Computed properties of Ag4AuCuSn2 (Amm2)

Ag4AuCuSn2 was derived from Ni4AuCuSn2 (Amm2; itself made from Ni3Sn by substitution) by replacing Ni by Ag.

VASP relaxed the cell in PBEsol, with PBE PAW potentials (Cu, Ag, Sn_d, Au), a 500 eV cutoff, Gaussian smearing of 0.1 eV. A copy was also relaxed with the machine-learned potential PET-OMat-S and r2SCAN (GPAW).

Computing times, on virtual CPUs of a shared server
Method | k-points | One run
PBEsol (VASP) | 8×7×7 | not given
r2SCAN (GPAW) | 8×7×7 | 6.5 min on 8 CPUs
PET-OMat-S | n/a | under 1 s on 1 CPU
One run is the wall time to compute the 8-atom cell from scratch, at fixed geometry with those k-points, plus any analysis of its bands, orbitals and charges, which differs between methods.

The density of states is a broadened average over interpolated bands, and can be 20% or more from the value at the Fermi level itself.

The crystal is orthorhombic (Amm2). Its primitive cell in fractional coordinates:
a, b, c = 4.673, 5.958, 5.958 Å; α, β, γ = 58.08°, 90°, 90°
Ag 0.5 0.1605 0.6786
Ag 0 0.3247 0.8284
Ag 0.5 0.6786 0.1605
Ag 0 0.8284 0.3247
Cu 0 0.8362 0.8362
Sn 0.5 0.676 0.676
Sn 0 0.3296 0.3296
Au 0.5 0.1659 0.1659

Method | Formation energy (eV/atom) | Volume per atom (Å³) | Bulk modulus (GPa) | Density of states at E_F (states/eV per atom)
PBEsol | −0.026 | 17.60 | n/a | 0.27
PET-OMat-S | −0.005 | 18.78 | 75 | n/a
r2SCAN | n/a | 18.25 | n/a | 0.26

It has no band gap in PBEsol.

At 0 K, PET-OMat-S finds no imaginary vibration in a supercell of 64 atoms.